Relaxed structures: SnGe4Se3Te2

In SnGe4Se3Te2, every Sn atom was replaced by Cu or Pb. Each began in the structure of SnGe4Se3Te2, and the atoms and the lattice relaxed within its symmetry.

SnGe4Se3Te2 (I4mm), unstable to distortion according to a learned potential, relaxed in LDA (CP2K):
{"group": "I4mm", "cell": {"a": 4.076, "c": 29.299}, "sites": [["Ge", "2a", 0, 0, 0.0031], ["Ge", "2a", 0, 0, 0.2111], ["Ge", "2a", 0, 0, 0.4067], ["Ge", "2a", 0, 0, 0.8023], ["Se", "2a", 0, 0, 0.091], ["Se", "2a", 0, 0, 0.2979], ["Se", "2a", 0, 0, 0.4944], ["Sn", "2a", 0, 0, 0.598], ["Te", "2a", 0, 0, 0.6989], ["Te", "2a", 0, 0, 0.8966]]}

CuGe4Se3Te2 (I4mm), unstable to distortion according to a learned potential, relaxed in PBEsol (VASP):
{"group": "I4mm", "cell": {"a": 3.973, "c": 28.057}, "sites": [["Cu", "2a", 0, 0, 0.596], ["Ge", "2a", 0, 0, 0.0092], ["Ge", "2a", 0, 0, 0.2035], ["Ge", "2a", 0, 0, 0.4103], ["Ge", "2a", 0, 0, 0.7964], ["Se", "2a", 0, 0, 0.0973], ["Se", "2a", 0, 0, 0.2962], ["Se", "2a", 0, 0, 0.5042], ["Te", "2a", 0, 0, 0.689], ["Te", "2a", 0, 0, 0.8978]]}

CuGe4Se3Te2 (I4mm), unstable to distortion according to a learned potential, relaxed in LDA (CP2K):
{"group": "I4mm", "cell": {"a": 3.945, "c": 28.091}, "sites": [["Cu", "2a", 0, 0, 0.5959], ["Ge", "2a", 0, 0, 0.0092], ["Ge", "2a", 0, 0, 0.2051], ["Ge", "2a", 0, 0, 0.4114], ["Ge", "2a", 0, 0, 0.7965], ["Se", "2a", 0, 0, 0.0961], ["Se", "2a", 0, 0, 0.2958], ["Se", "2a", 0, 0, 0.5037], ["Te", "2a", 0, 0, 0.6891], ["Te", "2a", 0, 0, 0.8971]]}

PbGe4Se3Te2 (I4mm), unstable to distortion according to a learned potential, relaxed in PBEsol (VASP):
{"group": "I4mm", "cell": {"a": 4.116, "c": 30.076}, "sites": [["Ge", "2a", 0, 0, 0.2149], ["Ge", "2a", 0, 0, 0.4064], ["Ge", "2a", 0, 0, 0.8032], ["Ge", "2a", 0, 0, 0.9993], ["Pb", "2a", 0, 0, 0.6001], ["Se", "2a", 0, 0, 0.0847], ["Se", "2a", 0, 0, 0.2998], ["Se", "2a", 0, 0, 0.4924], ["Te", "2a", 0, 0, 0.703], ["Te", "2a", 0, 0, 0.8963]]}

PbGe4Se3Te2 (I4mm), unstable to distortion according to a learned potential, relaxed in LDA (CP2K):
{"group": "I4mm", "cell": {"a": 4.09, "c": 29.65}, "sites": [["Ge", "2a", 0, 0, 0.0015], ["Ge", "2a", 0, 0, 0.2132], ["Ge", "2a", 0, 0, 0.4065], ["Ge", "2a", 0, 0, 0.8031], ["Pb", "2a", 0, 0, 0.5994], ["Se", "2a", 0, 0, 0.0873], ["Se", "2a", 0, 0, 0.2988], ["Se", "2a", 0, 0, 0.4929], ["Te", "2a", 0, 0, 0.701], ["Te", "2a", 0, 0, 0.8963]]}
